Crystal record: Ta2W3TiC6 (P4mm)

The starting structure is that of TaC (Fm-3m), with 1/2 of the Ta replaced by W and 1/6 of the Ta replaced by Ti in one ordered arrangement.

Method
Structure relaxed by r2SCAN in the program VASP. Relaxed separately: the machine-learned potential PET-OMat-S.

Computing times, on virtual CPUs of a shared Intel Xeon server
Method | k-points | One run
r2SCAN (VASP) | 10×10×2 | not given
r2SCAN (GPAW) | 10×10×2 | 2.7 min on 8 CPUs
rSCAN (VASP) | 10×10×2 | not given
PET-OMat-S | n/a | under 1 s on 1 CPU
PBEsol+DMFT (w2dynamics) | 12×12×4 | not given
One run is the wall time to compute the 12-atom cell from scratch, at fixed geometry with those k-points, plus any analysis of its bands, orbitals and charges, which differs between methods. DMFT's k-points and times are for primitive cells, which can have fewer atoms, and one run covers its bands and all the iterations of its loop.

The formation energy's elemental references include diamond-cubic C. The density of states is a broadened average over interpolated bands, and can be 20% or more from the value at the Fermi level itself.

Structure
The crystal is tetragonal, P4mm (No. 99), with a = 3.105 Å, c = 13.214 Å. Its sites are C 1a (0, 0, 0.1657), 1b (1/2, 1/2, 0.3343), 1a (0, 0, 0.5023), 1b (1/2, 1/2, 0.6679), 1a (0, 0, 0.8311), 1b (1/2, 1/2, 0.9980); Ti 1b (1/2, 1/2, 0.8309); Ta 1a (0, 0, 0.9954), 1a (0, 0, 0.3336); W 1b (1/2, 1/2, 0.1665), 1b (1/2, 1/2, 0.5024), 1a (0, 0, 0.6719).

Properties
Formation energy (eV/atom): r2SCAN gives −0.319, PET-OMat-S gives −0.254
Volume per atom (Å³): r2SCAN gives 10.62, PET-OMat-S gives 10.71
Bulk modulus (GPa): PET-OMat-S gives 322
Density of states within 0.4 eV of E_F (states/eV per atom): r2SCAN gives 0.38

It has no band gap in r2SCAN. Dynamical mean-field theory (PBEsol+DMFT in w2dynamics; U = 3.7 eV and J = 0.57 eV on Ti d) describes the paramagnet at 600 K. Such results depend on U and J. The paramagnet is a Fermi liquid. It has a mass enhancement of 1.0 and no large unscreened d moment.

Stability
At 0 K, PET-OMat-S finds it unstable, with imaginary vibration in a supercell of 48 atoms (down to 110i cm⁻¹).